Relaxed structures: Pt2PdMn3

In Pt2PdMn3, the spins of the Mn atoms were started parallel, alternating in sign from one plane of Mn to the next, or absent. The atoms, the lattice and the sizes of the moments relaxed in each state.

Pt2PdMn3 (P3m1), spins ferromagnetic, relaxed in PBEsol:
{"group": "P3m1", "cell": {"a": 2.742, "c": 12.727}, "sites": [["Mn", "1b", "1/3", "2/3", 0.161], ["Mn", "1b", "1/3", "2/3", 0.6761], ["Mn", "1c", "2/3", "1/3", 0.8275], ["Pd", "1a", 0, 0, 0.9932], ["Pt", "1a", 0, 0, 0.5155], ["Pt", "1c", "2/3", "1/3", 0.3266]]}

Pt2PdMn3 (P3m1), spins ferromagnetic, relaxed in HSE06 (doubtful):
{"group": "P3m1", "cell": {"a": 2.895, "c": 13.211}, "sites": [["Mn", "1b", "1/3", "2/3", 0.1671], ["Mn", "1b", "1/3", "2/3", 0.6573], ["Mn", "1c", "2/3", "1/3", 0.845], ["Pd", "1a", 0, 0, 0.006], ["Pt", "1a", 0, 0, 0.5015], ["Pt", "1c", "2/3", "1/3", 0.3231]]}

Pt2PdMn3 (started in P3m1), spins alternating (11-20) planes, relaxed in PBEsol:
{"group": "Cm", "cell": {"a": 4.648, "b": 2.792, "c": 12.782, "beta": 91.51}, "sites": [["Mn", "2a", 0.1582, 0.5, 0.1626], ["Mn", "2a", 0.2022, 0.5, 0.6767], ["Mn", "2a", 0.3004, 0, 0.8272], ["Pd", "2a", 0.4933, 0.5, 0.9948], ["Pt", "2a", 0.0143, 0, 0.5139], ["Pt", "2a", 0.3316, 0, 0.3249]]}

Pt2PdMn3 (started in P3m1), spins alternating (11-20) planes, relaxed in HSE06:
{"group": "Cm", "cell": {"a": 4.862, "b": 2.943, "c": 13.086, "beta": 91.54}, "sites": [["Mn", "2a", 0.163, 0.5, 0.1679], ["Mn", "2a", 0.1824, 0.5, 0.6608], ["Mn", "2a", 0.3098, 0, 0.8394], ["Pd", "2a", 0.0024, 0, 0.0026], ["Pt", "2a", 0.0086, 0, 0.505], ["Pt", "2a", 0.3337, 0, 0.3242]]}

Pt2PdMn3 (P3m1), no spin, relaxed in PBEsol:
{"group": "P3m1", "cell": {"a": 2.637, "c": 12.749}, "sites": [["Mn", "1b", "1/3", "2/3", 0.1612], ["Mn", "1b", "1/3", "2/3", 0.6836], ["Mn", "1c", "2/3", "1/3", 0.8235], ["Pd", "1a", 0, 0, 0.9953], ["Pt", "1a", 0, 0, 0.5145], ["Pt", "1c", "2/3", "1/3", 0.322]]}

Pt2PdMn3 (P3m1), no spin, relaxed in HSE06:
{"group": "P3m1", "cell": {"a": 2.71, "c": 12.498}, "sites": [["Mn", "1b", "1/3", "2/3", 0.1589], ["Mn", "1b", "1/3", "2/3", 0.6978], ["Mn", "1c", "2/3", "1/3", 0.81], ["Pd", "1a", 0, 0, 0.9902], ["Pt", "1a", 0, 0, 0.5197], ["Pt", "1c", "2/3", "1/3", 0.3236]]}
